Crystal record: Ta3NbW5 (Imm2)

Ta3NbW5 was modelled from Nb4W5 (I4/mmm) by replacing 75% of the Nb by Ta in an ordered pattern.

Our DFT code relaxed the cell in r2SCAN, with our DFT code's soft PAW datasets, plane waves to 500 eV, Gaussian smearing of 0.1 eV. A copy was also relaxed with the hybrid HSE06 (our DFT code) and the machine-learned potential PET-OMat-S.

Computing times, on virtual CPUs of a shared Intel Xeon server
Method | k-points | One run
r2SCAN (our DFT code) | 9×9×9 | 3 min on 2 CPUs
r2SCAN (VASP) | 9×9×9 | not given
r2SCAN-L (VASP) | 9×9×9 | not given
r2SCAN+D3(BJ)-ATM (our DFT code) | 9×9×9 | 4.2 min on 1 CPU
HSE06 (our DFT code) | 9×9×9 | 2 min on 16 CPUs
PET-OMat-S | n/a | under 1 s on 1 CPU
One run is the wall time to compute the 9-atom cell from scratch, at fixed geometry with those k-points, plus any analysis of its bands, orbitals and charges, which differs between methods.

HSE06 tends to make a metal's bands too wide and its moments too large, so a GGA is often nearer to measurement. The density of states is a broadened average over interpolated bands, and can be 20% or more from the value at the Fermi level itself.

The crystal is orthorhombic (Imm2). Its primitive cell in POSCAR format:
Ta3NbW5
1.0
0 -3.2129 0
-0.0015 -1.6065 6.8398
-6.8398 1.6065 0.0015
Ta Nb W
3 1 5
Direct
0.6725 0.3277 0.6727
0.3275 0.6727 0.3277
0 0.3271 0.3271
0 0.6725 0.6725
0 0.0005 0.0005
0.6661 0.0002 0.3324
0.3338 0.9997 0.6672
0.3339 0.3324 0.0002
0.6662 0.6672 0.9997

At 0 K, PET-OMat-S finds no imaginary vibration in a supercell of 36 atoms.

Property | Method and value
Formation energy (eV/atom) | r2SCAN gives −0.063, HSE06 gives −0.064, PET-OMat-S gives −0.061
Volume per atom (Å³) | r2SCAN gives 16.70, HSE06 gives 16.64, PET-OMat-S gives 16.99
Bulk modulus (GPa) | PET-OMat-S gives 238
Density of states within 0.4 eV of E_F (states/eV per atom) | r2SCAN gives 0.65, HSE06 gives 0.57

It has no band gap in r2SCAN, and the states at the Fermi level are mainly W d and Ta d. It has none in HSE06 either.